Relaxed structures: Hf3ZrIn2C2

In Hf3ZrIn2C2, every Hf atom was replaced by Sc or Ti. Each began in the structure of Hf3ZrIn2C2, and the atoms and the lattice relaxed within its symmetry.

Hf3ZrIn2C2 (P-3m1), relaxed in r2SCAN (VASP):
{"group": "P-3m1", "cell": {"a": 3.322, "c": 29.701}, "sites": [["C", "1a", 0, 0, 0], ["C", "1b", 0, 0, 0.5], ["C", "2c", 0, 0, 0.2523], ["Hf", "2d", "1/3", "2/3", 0.2922], ["Hf", "2d", "1/3", "2/3", 0.4592], ["Hf", "2d", "1/3", "2/3", 0.9592], ["In", "2d", "1/3", "2/3", 0.1245], ["In", "2d", "1/3", "2/3", 0.6241], ["Zr", "2d", "1/3", "2/3", 0.7906]]}

Hf3ZrIn2C2 (P-3m1), relaxed in PBEsol (VASP):
{"group": "P-3m1", "cell": {"a": 3.297, "c": 29.526}, "sites": [["C", "1a", 0, 0, 0], ["C", "1b", 0, 0, 0.5], ["C", "2c", 0, 0, 0.252], ["Hf", "2d", "1/3", "2/3", 0.2922], ["Hf", "2d", "1/3", "2/3", 0.4591], ["Hf", "2d", "1/3", "2/3", 0.9591], ["In", "2d", "1/3", "2/3", 0.1246], ["In", "2d", "1/3", "2/3", 0.6243], ["Zr", "2d", "1/3", "2/3", 0.7907]]}

Sc3ZrIn2C2 (P-3m1), relaxed in PBEsol (VASP):
{"group": "P-3m1", "cell": {"a": 3.317, "c": 30.265}, "sites": [["C", "1a", 0, 0, 0], ["C", "1b", 0, 0, 0.5], ["C", "2c", 0, 0, 0.2481], ["In", "2d", "1/3", "2/3", 0.1245], ["In", "2d", "1/3", "2/3", 0.6255], ["Sc", "2d", "1/3", "2/3", 0.2902], ["Sc", "2d", "1/3", "2/3", 0.4598], ["Sc", "2d", "1/3", "2/3", 0.9598], ["Zr", "2d", "1/3", "2/3", 0.7913]]}

Ti3ZrIn2C2 (P-3m1), relaxed in PBEsol (VASP):
{"group": "P-3m1", "cell": {"a": 3.167, "c": 28.562}, "sites": [["C", "1a", 0, 0, 0], ["C", "1b", 0, 0, 0.5], ["C", "2c", 0, 0, 0.2575], ["In", "2d", "1/3", "2/3", 0.1217], ["In", "2d", "1/3", "2/3", 0.6218], ["Ti", "2d", "1/3", "2/3", 0.2944], ["Ti", "2d", "1/3", "2/3", 0.4619], ["Ti", "2d", "1/3", "2/3", 0.962], ["Zr", "2d", "1/3", "2/3", 0.7885]]}

Ti3ZrIn2C2 (P-3m1), held on the lattice of Hf3ZrIn2C2, relaxed in r2SCAN (VASP):
{"group": "P-3m1", "cell": {"a": 3.322, "c": 29.702}, "sites": [["C", "1a", 0, 0, 0], ["C", "1b", 0, 0, 0.5], ["C", "2c", 0, 0, 0.2563], ["In", "2d", "1/3", "2/3", 0.1218], ["In", "2d", "1/3", "2/3", 0.6222], ["Ti", "2d", "1/3", "2/3", 0.292], ["Ti", "2d", "1/3", "2/3", 0.4634], ["Ti", "2d", "1/3", "2/3", 0.9635], ["Zr", "2d", "1/3", "2/3", 0.7875]]}

Ti3ZrIn2C2 (P-3m1), held on the lattice of Hf3ZrIn2C2, relaxed in PBEsol (VASP):
{"group": "P-3m1", "cell": {"a": 3.297, "c": 29.527}, "sites": [["C", "1a", 0, 0, 0], ["C", "1b", 0, 0, 0.5], ["C", "2c", 0, 0, 0.2564], ["In", "2d", "1/3", "2/3", 0.1219], ["In", "2d", "1/3", "2/3", 0.6221], ["Ti", "2d", "1/3", "2/3", 0.2921], ["Ti", "2d", "1/3", "2/3", 0.4635], ["Ti", "2d", "1/3", "2/3", 0.9636], ["Zr", "2d", "1/3", "2/3", 0.7872]]}
